Relaxed structures: ScRhPt2

One point defect at a time was put into ScRhPt2: Sc vacancy; Pt-on-Sc antisite; Pt vacancy. The perfect cell has 32 atoms. Its lattice was held, and the atoms relaxed.

A neutral Sc vacancy in ScRhPt2 (P4/mmm), 32-atom cell, relaxed in r2SCAN (our DFT code):
{"group": "I4/mmm", "cell": {"a": 11.101, "c": 7.991}, "sites": [["Pt", "16k", 0.1255, 0.3745, 0.25], ["Pt", "16m", 0.1225, 0.1225, 0.2434], ["Rh", "8i", 0, 0.2463, 0], ["Rh", "8j", 0, 0.2485, 0.5], ["Sc", "2b", 0, 0, 0.5], ["Sc", "4c", 0, 0.5, 0], ["Sc", "8h", 0.2464, 0.2464, 0.5]]}

A neutral Sc vacancy in ScRhPt2 (P4/mmm), 32-atom cell, relaxed in PBEsol (our DFT code):
{"group": "I4/mmm", "cell": {"a": 11.028, "c": 7.936}, "sites": [["Pt", "16k", 0.1255, 0.3745, 0.25], ["Pt", "16m", 0.1226, 0.1226, 0.2434], ["Rh", "8i", 0, 0.2464, 0], ["Rh", "8j", 0, 0.2485, 0.5], ["Sc", "2b", 0, 0, 0.5], ["Sc", "4c", 0, 0.5, 0], ["Sc", "8h", 0.2465, 0.2465, 0.5]]}

A neutral Sc vacancy in ScRhPt2 (P4/mmm), 32-atom cell, relaxed in SOGGA11 (VASP):
{"group": "I4/mmm", "cell": {"a": 11.145, "c": 8.035}, "sites": [["Pt", "16k", 0.1254, 0.3746, 0.25], ["Pt", "16m", 0.1224, 0.1224, 0.2434], ["Rh", "8i", 0, 0.2433, 0], ["Rh", "8j", 0, 0.249, 0.5], ["Sc", "2b", 0, 0, 0.5], ["Sc", "4c", 0, 0.5, 0], ["Sc", "8h", 0.2463, 0.2463, 0.5]]}

A neutral Sc vacancy in ScRhPt2 (P4/mmm), 32-atom cell, relaxed in r2SCAN+SOC (our DFT code):
{"group": "I4/mmm", "cell": {"a": 11.088, "c": 7.994}, "sites": [["Pt", "16k", 0.1255, 0.3745, 0.25], ["Pt", "16m", 0.1225, 0.1225, 0.2433], ["Rh", "8i", 0, 0.2461, 0], ["Rh", "8j", 0, 0.2486, 0.5], ["Sc", "2b", 0, 0, 0.5], ["Sc", "4c", 0, 0.5, 0], ["Sc", "8h", 0.2464, 0.2464, 0.5]]}

A neutral Pt-on-Sc antisite in ScRhPt2 (P4/mmm), 32-atom cell, relaxed in r2SCAN (our DFT code):
{"group": "I4/mmm", "cell": {"a": 11.101, "c": 7.991}, "sites": [["Pt", "2a", 0, 0, 0], ["Pt", "16k", 0.1247, 0.3753, 0.25], ["Pt", "16m", 0.1245, 0.1245, 0.2484], ["Rh", "8i", 0, 0.2466, 0], ["Rh", "8j", 0, 0.2497, 0.5], ["Sc", "2b", 0, 0, 0.5], ["Sc", "4c", 0, 0.5, 0], ["Sc", "8h", 0.248, 0.248, 0.5]]}

A neutral Pt-on-Sc antisite in ScRhPt2 (P4/mmm), 32-atom cell, relaxed in PBEsol (our DFT code):
{"group": "I4/mmm", "cell": {"a": 11.028, "c": 7.936}, "sites": [["Pt", "2a", 0, 0, 0], ["Pt", "16k", 0.1248, 0.3752, 0.25], ["Pt", "16m", 0.1244, 0.1244, 0.2486], ["Rh", "8i", 0, 0.2466, 0], ["Rh", "8j", 0, 0.2497, 0.5], ["Sc", "2b", 0, 0, 0.5], ["Sc", "4c", 0, 0.5, 0], ["Sc", "8h", 0.2482, 0.2482, 0.5]]}

A neutral Pt-on-Sc antisite in ScRhPt2 (P4/mmm), 32-atom cell, relaxed in SOGGA11 (VASP):
{"group": "I4/mmm", "cell": {"a": 11.145, "c": 8.035}, "sites": [["Pt", "2a", 0, 0, 0], ["Pt", "16k", 0.1248, 0.3752, 0.25], ["Pt", "16m", 0.124, 0.124, 0.2474], ["Rh", "8i", 0, 0.2453, 0], ["Rh", "8j", 0, 0.2497, 0.5], ["Sc", "2b", 0, 0, 0.5], ["Sc", "4c", 0, 0.5, 0], ["Sc", "8h", 0.2477, 0.2477, 0.5]]}

A neutral Pt-on-Sc antisite in ScRhPt2 (P4/mmm), 32-atom cell, relaxed in r2SCAN+SOC (our DFT code):
{"group": "I4/mmm", "cell": {"a": 11.088, "c": 7.994}, "sites": [["Pt", "2a", 0, 0, 0], ["Pt", "16k", 0.1247, 0.3753, 0.25], ["Pt", "16m", 0.1244, 0.1244, 0.2482], ["Rh", "8i", 0, 0.2467, 0], ["Rh", "8j", 0, 0.2497, 0.5], ["Sc", "2b", 0, 0, 0.5], ["Sc", "4c", 0, 0.5, 0], ["Sc", "8h", 0.2479, 0.2479, 0.5]]}

A neutral Pt vacancy in ScRhPt2 (P4/mmm), 32-atom cell, relaxed in r2SCAN (our DFT code):
{"group": "Fmmm", "cell": {"a": 7.991, "b": 15.699, "c": 15.699}, "sites": [["Pt", "4a", 0, 0, 0], ["Pt", "8c", 0, 0.25, 0.25], ["Pt", "8h", 0, 0.25, 0], ["Pt", "8i", 0, 0, 0.2503], ["Pt", "16m", 0, 0.1241, 0.125], ["Pt", "16m", 0, 0.125, 0.3766], ["Rh", "16k", 0.25, 0.1241, 0.25], ["Rh", "16o", 0.246, 0.1259, 0.5], ["Sc", "16j", 0.25, 0.25, 0.1263], ["Sc", "16n", 0.2427, 0, 0.3784]]}

A neutral Pt vacancy in ScRhPt2 (P4/mmm), 32-atom cell, relaxed in PBEsol (our DFT code):
{"group": "Fmmm", "cell": {"a": 7.936, "b": 15.596, "c": 15.596}, "sites": [["Pt", "4a", 0, 0, 0], ["Pt", "8c", 0, 0.25, 0.25], ["Pt", "8h", 0, 0.2499, 0], ["Pt", "8i", 0, 0, 0.2502], ["Pt", "16m", 0, 0.124, 0.125], ["Pt", "16m", 0, 0.1254, 0.3763], ["Rh", "16k", 0.25, 0.124, 0.25], ["Rh", "16o", 0.2464, 0.1261, 0.5], ["Sc", "16j", 0.25, 0.25, 0.1262], ["Sc", "16n", 0.2424, 0, 0.3786]]}

A neutral Pt vacancy in ScRhPt2 (P4/mmm), 32-atom cell, relaxed in SOGGA11 (VASP):
{"group": "Fmmm", "cell": {"a": 8.035, "b": 15.761, "c": 15.761}, "sites": [["Pt", "4a", 0, 0, 0], ["Pt", "8c", 0, 0.25, 0.25], ["Pt", "8h", 0, 0.2494, 0], ["Pt", "8i", 0, 0, 0.25], ["Pt", "16m", 0, 0.1235, 0.125], ["Pt", "16m", 0, 0.1267, 0.3756], ["Rh", "16k", 0.25, 0.1235, 0.25], ["Rh", "16o", 0.246, 0.1271, 0.5], ["Sc", "16j", 0.25, 0.25, 0.1267], ["Sc", "16n", 0.2397, 0, 0.3799]]}

A neutral Pt vacancy in ScRhPt2 (P4/mmm), 32-atom cell, relaxed in r2SCAN+SOC (our DFT code):
{"group": "Fmmm", "cell": {"a": 7.994, "b": 15.68, "c": 15.68}, "sites": [["Pt", "4a", 0, 0, 0], ["Pt", "8c", 0, 0.25, 0.25], ["Pt", "8h", 0, 0.2499, 0], ["Pt", "8i", 0, 0, 0.2503], ["Pt", "16m", 0, 0.1241, 0.125], ["Pt", "16m", 0, 0.1254, 0.3764], ["Rh", "16k", 0.25, 0.124, 0.25], ["Rh", "16o", 0.2458, 0.126, 0.5], ["Sc", "16j", 0.25, 0.25, 0.1264], ["Sc", "16n", 0.2427, 0, 0.3784]]}
